Orthorhombic FeRuIr6 from first principles

This crystal was derived from RuIr3 (I4/mmm) by replacing 50% of the Ru by Fe in an ordered pattern.

Our DFT code relaxed the cell in PBEsol, with our DFT code's soft PAW datasets, plane waves to 420 eV, Gaussian smearing of 0.1 eV. That geometry also served for r2SCAN+SOC (VASP). A copy was also relaxed with the hybrid HSE06 (our DFT code).

Computing times, on virtual CPUs of a shared AMD EPYC server
Method | k-points | One run
PBEsol (our DFT code) | 9×9×7 | 90 s on 1 CPU
mBEEF (VASP) | 9×9×7 | not given
r2SCAN+SOC (VASP) | 9×9×7 | not given
HSE06 (our DFT code) | 7×7×6 | 1.7 min on 12 CPUs
HISS (our DFT code) | 7×7×6 | 2.3 min on 12 CPUs
PBEsol+DMFT (w2dynamics) | 8×8×6 | not given
One run is the wall time to compute the 8-atom cell from scratch, at fixed geometry with those k-points, plus any analysis of its bands, orbitals and charges, which differs between methods. DMFT's k-points and times are for primitive cells, which can have fewer atoms, and one run covers its bands and all the iterations of its loop.

HSE06 tends to make a metal's bands too wide and its moments too large, so a GGA is often nearer to measurement. The density of states is a broadened average over interpolated bands, and can be 20% or more from the value at the Fermi level itself. Bulk FeRuIr6 was computed with parallel spins. At its relaxed geometry under PBEsol, the lower of two antiparallel starts ends about 40 meV per magnetic atom lower, so the moment, gap and stability given are not the ground state's.

data_FeRuIr6
_symmetry_space_group_name_H-M 'Cmmm'
_symmetry_Int_Tables_number 65
_cell_length_a 5.368
_cell_length_b 7.576
_cell_length_c 5.361
_cell_angle_alpha 90
_cell_angle_beta 90
_cell_angle_gamma 90
loop_
_atom_site_label
_atom_site_fract_x
_atom_site_fract_y
_atom_site_fract_z
Fe1 0 0 0
Ru1 0 0.5 0.5
Ir1 0 0.5 0
Ir2 0 0 0.5
Ir3 0.25 0.25 0.2486

Property | Method and value
Formation energy (eV/atom) | PBEsol gives −0.029
Spin moment per atom (μB) | PBEsol gives 0.30, HSE06 gives 0.55, r2SCAN+SOC gives 0.45
Volume per atom (Å³) | PBEsol gives 13.63
Bulk modulus (GPa) | PBEsol gives 336
Density of states within 0.4 eV of E_F (states/eV per atom) | PBEsol gives 1.02, HSE06 gives 0.57, r2SCAN+SOC gives 0.85

It has no band gap in PBEsol, and the states at the Fermi level are mainly Ir d and Fe d. It has none in HSE06 or HISS either. r2SCAN in our DFT code has no result, as its electronic state failed the program's own checks. Dynamical mean-field theory (PBEsol+DMFT in w2dynamics; U = 6.6 eV and J = 0.82 eV on Fe d; U = 4.7 eV and J = 0.62 eV on Ru d) describes the paramagnet at 600 K. Such results depend on U and J. The paramagnet is a metal whose quasiparticles are damped, so its mass enhancement is rough. It has a mass enhancement of 1.5 and unscreened d moments of up to 1.2 μB.

At 0 K, PBEsol finds no imaginary vibration at the zone centre. Its PBEsol energy of mixing from RuIr3 and FeIr3 in the I4/mmm structure is +5 meV/atom.